Relaxed structures: LiCrAsBr

One point defect at a time was put into LiCrAsBr: Cr-on-Li antisite; Cr vacancy; As vacancy. The perfect cell has 36 atoms. Its lattice was held, and the atoms relaxed.

A neutral Cr-on-Li antisite in LiCrAsBr (P3m1), 36-atom cell, spin-polarized, relaxed in PBE (GPAW):
{"group": "R3m", "cell": {"a": 11.063, "c": 19.897}, "sites": [["As", "9b", 0.11, 0.22, 0.9103], ["As", "9b", 0.1104, 0.2209, 0.5767], ["As", "9b", 0.1106, 0.5553, 0.9103], ["Br", "9b", 0.2201, 0.11, 0.0863], ["Br", "9b", 0.2217, 0.4434, 0.4198], ["Br", "9b", 0.2221, 0.111, 0.4193], ["Cr", "3a", 0, 0, 0.1799], ["Cr", "3a", 0, 0, 0.5113], ["Cr", "3a", 0, 0, 0.8382], ["Cr", "3a", 0, 0, 0.9834], ["Cr", "18c", 0.0001, 0.3323, 0.5121], ["Li", "3a", 0, 0, 0.3274], ["Li", "3a", 0, 0, 0.6592], ["Li", "18c", 0.0002, 0.3339, 0.3267]]}

A neutral Cr vacancy in LiCrAsBr (P3m1), 36-atom cell, spin-polarized, relaxed in PBE (GPAW):
{"group": "R3m", "cell": {"a": 11.063, "c": 19.897}, "sites": [["As", "9b", 0.1016, 0.5508, 0.9082], ["As", "9b", 0.1101, 0.2203, 0.5734], ["As", "9b", 0.111, 0.222, 0.9094], ["Br", "9b", 0.2198, 0.4395, 0.7536], ["Br", "9b", 0.222, 0.4441, 0.0842], ["Br", "9b", 0.2221, 0.1111, 0.7534], ["Cr", "3a", 0, 0, 0.5072], ["Cr", "3a", 0, 0, 0.8436], ["Cr", "18c", 0.0013, 0.3296, 0.1788], ["Li", "3a", 0, 0, 0.0003], ["Li", "3a", 0, 0, 0.3183], ["Li", "3a", 0, 0, 0.6585], ["Li", "18c", 0.0142, 0.3364, 0.6624]]}

A neutral As vacancy in LiCrAsBr (P3m1), 36-atom cell, spin-polarized, relaxed in PBE (GPAW):
{"group": "R3m", "cell": {"a": 11.063, "c": 19.897}, "sites": [["As", "3a", 0, 0, 0.3533], ["As", "3a", 0, 0, 0.6872], ["As", "18c", 0.0001, 0.3328, 0.0217], ["Br", "9b", 0.1085, 0.217, 0.8688], ["Br", "9b", 0.1087, 0.2173, 0.5245], ["Br", "9b", 0.1099, 0.2197, 0.1955], ["Cr", "9b", 0.2134, 0.4268, 0.6188], ["Cr", "9b", 0.2219, 0.4439, 0.2895], ["Cr", "9b", 0.2222, 0.1111, 0.2901], ["Li", "9b", 0.2091, 0.4182, 0.7749], ["Li", "9b", 0.2197, 0.4394, 0.4366], ["Li", "9b", 0.2198, 0.1099, 0.4376]]}
